Relaxed structures: SrHfH6

In SrHfH6, every Sr atom was replaced by Ca, Ba or Pb. Each began in the structure of SrHfH6, and the atoms and the lattice relaxed within its symmetry.

BaHfH6 (R-3m), unstable to distortion according to a learned potential, relaxed in PBE:
{"group": "R-3m", "cell": {"a": 3.604, "c": 19.652}, "sites": [["Ba", "3a", 0, 0, 0], ["H", "6c", 0, 0, 0.1335], ["H", "6c", 0, 0, 0.235], ["H", "6c", 0, 0, 0.4001], ["Hf", "3b", 0, 0, 0.5]]}

CaHfH6 (R-3m), held on the lattice of SrHfH6, relaxed in PBE:
{"group": "R-3m", "cell": {"a": 3.551, "c": 18.516}, "sites": [["Ca", "3a", 0, 0, 0], ["H", "6c", 0, 0, 0.1275], ["H", "6c", 0, 0, 0.2327], ["H", "6c", 0, 0, 0.3876], ["Hf", "3b", 0, 0, 0.5]]}
